Relaxed structures: CaScAu4

Films of CaScAu4 were cut with (110) or (101) faces. Each has the bulk's composition, and bare surfaces. The in-plane lattice was held at the bulk's, and all atoms relaxed.

The (110) surface of CaScAu4 (P4/mmm), 10.1 Å film, relaxed in r2SCAN:
24
Lattice="8.9831 0 0 0 5.1266 0 0 0 20.5965" pbc="T T F"
Ca 0 2.563 6.13
Au 1.612 0 6.415
Au 7.371 0 6.415
Sc 4.492 0 6.647
Au 3.079 2.563 6.616
Au 5.904 2.563 6.616
Ca 0 0 8.954
Au 1.462 2.563 8.976
Au 7.521 2.563 8.976
Au 3.063 0 9.094
Au 5.92 0 9.094
Sc 4.492 2.563 9.062
Sc 4.492 0 11.534
Au 3.063 2.563 11.503
Au 5.92 2.563 11.503
Au 1.462 0 11.621
Au 7.521 0 11.621
Ca 0 2.563 11.643
Sc 4.492 2.563 13.95
Au 3.079 0 13.981
Au 5.904 0 13.981
Au 1.612 2.563 14.181
Au 7.371 2.563 14.181
Ca 0 0 14.467

The (110) surface of CaScAu4 (P4/mmm), 10.1 Å film, relaxed in PBEsol:
24
Lattice="8.9215 0 0 0 5.0646 0 0 0 20.5965" pbc="T T F"
Ca 0 2.532 6.159
Au 1.603 0 6.524
Au 7.319 0 6.524
Au 3.06 2.532 6.64
Au 5.862 2.532 6.64
Sc 4.461 0 6.663
Ca 0 0 9.007
Au 1.463 2.532 8.965
Au 7.458 2.532 8.965
Au 3.039 0 9.113
Au 5.883 0 9.113
Sc 4.461 2.532 9.066
Sc 4.461 0 11.531
Au 3.039 2.532 11.484
Au 5.883 2.532 11.484
Au 1.463 0 11.632
Au 7.458 0 11.632
Ca 0 2.532 11.59
Sc 4.461 2.532 13.934
Au 3.06 0 13.956
Au 5.862 0 13.956
Au 1.603 2.532 14.072
Au 7.319 2.532 14.072
Ca 0 0 14.438

The (101) surface of CaScAu4 (P4/mmm), 13.3 Å film, relaxed in r2SCAN:
24
Lattice="9.6869 0 0 0 3.625 0 0 0 25.2419" pbc="T T F"
Au 5.254 0 6.617
Au 1.075 1.813 6.564
Ca 8.489 0 7.341
Sc 3.601 1.813 7.828
Au 6.433 1.813 8.532
Au 1.559 0 8.755
Au 9.176 1.813 9.754
Au 4.171 0 9.936
Ca 7.032 0 10.871
Sc 2.147 1.813 10.995
Au 0.156 0 12.079
Au 4.922 1.813 12.091
Au 2.812 0 13.163
Au 7.733 1.813 13.151
Sc 0.821 1.813 14.247
Ca 5.623 0 14.371
Au 8.484 0 15.306
Au 3.479 1.813 15.488
Au 1.409 0 16.487
Au 6.222 1.813 16.71
Sc 9.054 1.813 17.414
Ca 4.166 0 17.901
Au 7.401 0 18.625
Au 1.893 1.813 18.677

The (101) surface of CaScAu4 (P4/mmm), 13.3 Å film, relaxed in PBEsol:
24
Lattice="9.6134 0 0 0 3.5812 0 0 0 25.2419" pbc="T T F"
Au 5.247 0 6.705
Au 1.032 1.791 6.674
Ca 8.371 0 7.409
Sc 3.543 1.791 7.847
Au 6.333 1.791 8.624
Au 1.527 0 8.812
Au 9.091 1.791 9.788
Au 4.15 0 9.933
Ca 6.974 0 10.912
Sc 2.135 1.791 11.01
Au 0.154 0 12.07
Au 4.854 1.791 12.082
Au 2.792 0 13.172
Au 7.705 1.791 13.16
Sc 0.811 1.791 14.232
Ca 5.585 0 14.33
Au 8.409 0 15.309
Au 3.468 1.791 15.454
Au 1.419 0 16.43
Au 6.226 1.791 16.618
Sc 9.016 1.791 17.395
Ca 4.188 0 17.832
Au 7.312 0 18.537
Au 1.913 1.791 18.568
